TiPt3S3Te5 (Cm)

This crystal was derived from TiPt3S3Se5 (Cm; itself made from PtSe2 by substitution) by replacing Se by Te.

VASP relaxed the cell in r2SCAN+D3(BJ), with PBE PAW potentials (S, Ti_sv, Te, Pt), a 450 eV cutoff, Gaussian smearing of 0.1 eV. A copy was also relaxed with rev-vdW-DF2 (Quantum ESPRESSO).

Computing times, on virtual CPUs of a shared Intel Xeon server
Method | k-points | One run
r2SCAN+D3(BJ) (VASP) | 8×5×8 | not given
r2SCAN+D3(BJ) (GPAW) | 8×5×8 | 34 min on 8 CPUs
rev-vdW-DF2 (Quantum ESPRESSO) | 8×5×8 | not given
HSE06+D3(BJ) (VASP) | 4×3×4 | not given
One run is the wall time to compute the 12-atom cell from scratch, at fixed geometry with those k-points, plus any analysis of its bands, orbitals and charges, which differs between methods.

The formation energy's elemental references include the S8 molecule. The density of states is a broadened average over interpolated bands, and can be 20% or more from the value at the Fermi level itself.

Property | Method and value
Formation energy (eV/atom) | r2SCAN+D3(BJ) gives −0.571
Volume per atom (Å³) | r2SCAN+D3(BJ) gives 23.53, rev-vdW-DF2 gives 23.47
Density of states within 0.4 eV of E_F (states/eV per atom) | r2SCAN+D3(BJ) gives 0.23, rev-vdW-DF2 gives 0.31

It has no band gap in r2SCAN+D3(BJ), and the states at the Fermi level are mainly Te p and Pt d.

data_TiPt3S3Te5
_symmetry_space_group_name_H-M 'Cm'
_symmetry_Int_Tables_number 8
_cell_length_a 23.656
_cell_length_b 3.767
_cell_length_c 6.373
_cell_angle_alpha 90
_cell_angle_beta 96.06
_cell_angle_gamma 90
loop_
_atom_site_label
_atom_site_fract_x
_atom_site_fract_y
_atom_site_fract_z
S1 0.2093 0 0.9569
S2 0.9291 0 0.5759
S3 0.3012 0 0.6555
Ti1 0.4863 0 0.5063
Te1 0.687 0 0.4403
Te2 0.0522 0 0.2972
Te3 0.572 0 0.8039
Te4 0.4346 0 0.077
Te5 0.8223 0 0.1693
Pt1 0.9953 0 0.9055
Pt2 0.7553 0 0.8049
Pt3 0.2555 0 0.3074